Computed properties of K2PbGe2Te4 (C2/m)

This crystal was derived from Cs2PbSn2Te4 (C2/m) by replacing Sn by Ge, then replacing Cs by K.

We optimised the atoms and lattice with plane-wave r2SCAN in VASP, keeping the symmetry. We then ran the hybrid HSE06 (VASP) on the result. For comparison we relaxed it with PBEsol (VASP) and the machine-learned potential SevenNet-0.

Computing times, on virtual CPUs of a shared AMD EPYC server
Method | k-points | One run
r2SCAN (VASP) | 7×3×7 | not given
r2SCAN (GPAW) | 7×3×7 | 12 min on 8 CPUs
PBEsol (VASP) | 7×3×7 | not given
HSE06 (VASP) | 4×2×4 | not given
SevenNet-0 | n/a | under 1 s on 1 CPU
One run is the wall time to compute the 9-atom cell from scratch, at fixed geometry with those k-points, plus any analysis of its bands, orbitals and charges, which differs between methods.

Spin-orbit coupling is left out of the properties listed below, though the crystal holds Pb and Te.

Property | r2SCAN | HSE06 | PBEsol | SevenNet-0
Band gap (eV) | 0.83 | 1.07 | 0.67 | n/a
Formation energy (eV/atom) | −0.577 | n/a | −0.465 | −0.527
Volume per atom (Å³) | 33.67 | n/a | 32.24 | 33.91
Harmonic-mean electron mass (m_e) | 0.220 | n/a | 0.210 | n/a

In r2SCAN the gap is indirect; the valence edge is mainly Te p and Ge s.

At 0 K, SevenNet-0 finds it unstable, with imaginary vibration at the zone centre (down to 31i cm⁻¹).

The crystal is monoclinic (C2/m). Its primitive cell in POSCAR format:
K2PbGe2Te4
1.0
0 4.2506 0
-4.2096 0 7.9869
8.9624 -2.1253 -0.0679
Ge Te K Pb
2 4 2 1
Direct
0.2923 0.9482 0.5845
0.7077 0.0518 0.4155
0.1996 0.2544 0.3992
0.8004 0.7456 0.6008
0.4498 0.2121 0.8996
0.5502 0.7879 0.1004
0.1163 0.5396 0.2326
0.8837 0.4604 0.7674
0 0 0